Relaxed structures: Sr3AsClBr2

In Sr3AsClBr2, every Cl atom was replaced by F or I. Each began in the structure of Sr3AsClBr2, and the atoms and the lattice relaxed within its symmetry.

Sr3AsClBr2 (P4/mmm), relaxed in MS-B86bl (VASP):
{"group": "P4/mmm", "cell": {"a": 6.259, "c": 6.371}, "sites": [["As", "1b", 0, 0, 0.5], ["Br", "2f", 0, 0.5, 0], ["Cl", "1d", 0.5, 0.5, 0.5], ["Sr", "1a", 0, 0, 0], ["Sr", "2e", 0, 0.5, 0.5]]}

Sr3AsClBr2 (P4/mmm), relaxed in HSEsol (our DFT code):
{"group": "P4/mmm", "cell": {"a": 6.101, "c": 6.204}, "sites": [["As", "1b", 0, 0, 0.5], ["Br", "2f", 0, 0.5, 0], ["Cl", "1d", 0.5, 0.5, 0.5], ["Sr", "1a", 0, 0, 0], ["Sr", "2e", 0, 0.5, 0.5]]}

Sr3AsFBr2 (P4/mmm), unstable to distortion according to a learned potential, relaxed in PBEsol (our DFT code):
{"group": "P4/mmm", "cell": {"a": 5.944, "c": 6.226}, "sites": [["As", "1b", 0, 0, 0.5], ["Br", "2f", 0, 0.5, 0], ["F", "1d", 0.5, 0.5, 0.5], ["Sr", "1a", 0, 0, 0], ["Sr", "2e", 0, 0.5, 0.5]]}

Sr3AsFBr2 (P4/mmm), unstable to distortion according to a learned potential, relaxed in HSE06 (our DFT code):
{"group": "P4/mmm", "cell": {"a": 6.016, "c": 6.322}, "sites": [["As", "1b", 0, 0, 0.5], ["Br", "2f", 0, 0.5, 0], ["F", "1d", 0.5, 0.5, 0.5], ["Sr", "1a", 0, 0, 0], ["Sr", "2e", 0, 0.5, 0.5]]}

Sr3AsIBr2 (P4/mmm), relaxed in PBEsol (our DFT code):
{"group": "P4/mmm", "cell": {"a": 6.342, "c": 6.146}, "sites": [["As", "1b", 0, 0, 0.5], ["Br", "2f", 0, 0.5, 0], ["I", "1d", 0.5, 0.5, 0.5], ["Sr", "1a", 0, 0, 0], ["Sr", "2e", 0, 0.5, 0.5]]}

Sr3AsIBr2 (P4/mmm), relaxed in LAK (VASP):
{"group": "P4/mmm", "cell": {"a": 6.471, "c": 6.254}, "sites": [["As", "1b", 0, 0, 0.5], ["Br", "2f", 0, 0.5, 0], ["I", "1d", 0.5, 0.5, 0.5], ["Sr", "1a", 0, 0, 0], ["Sr", "2e", 0, 0.5, 0.5]]}

Sr3AsIBr2 (P4/mmm), relaxed in MS-B86bl (VASP):
{"group": "P4/mmm", "cell": {"a": 6.528, "c": 6.312}, "sites": [["As", "1b", 0, 0, 0.5], ["Br", "2f", 0, 0.5, 0], ["I", "1d", 0.5, 0.5, 0.5], ["Sr", "1a", 0, 0, 0], ["Sr", "2e", 0, 0.5, 0.5]]}

Sr3AsIBr2 (P4/mmm), relaxed in HSE06 (our DFT code):
{"group": "P4/mmm", "cell": {"a": 6.436, "c": 6.228}, "sites": [["As", "1b", 0, 0, 0.5], ["Br", "2f", 0, 0.5, 0], ["I", "1d", 0.5, 0.5, 0.5], ["Sr", "1a", 0, 0, 0], ["Sr", "2e", 0, 0.5, 0.5]]}

Sr3AsIBr2 (P4/mmm), relaxed in HSEsol (our DFT code):
{"group": "P4/mmm", "cell": {"a": 6.353, "c": 6.153}, "sites": [["As", "1b", 0, 0, 0.5], ["Br", "2f", 0, 0.5, 0], ["I", "1d", 0.5, 0.5, 0.5], ["Sr", "1a", 0, 0, 0], ["Sr", "2e", 0, 0.5, 0.5]]}

Sr3AsIBr2 (P4/mmm), relaxed in LDA (SIESTA):
{"group": "P4/mmm", "cell": {"a": 6.272, "c": 6.08}, "sites": [["As", "1b", 0, 0, 0.5], ["Br", "2f", 0, 0.5, 0], ["I", "1d", 0.5, 0.5, 0.5], ["Sr", "1a", 0, 0, 0], ["Sr", "2e", 0, 0.5, 0.5]]}
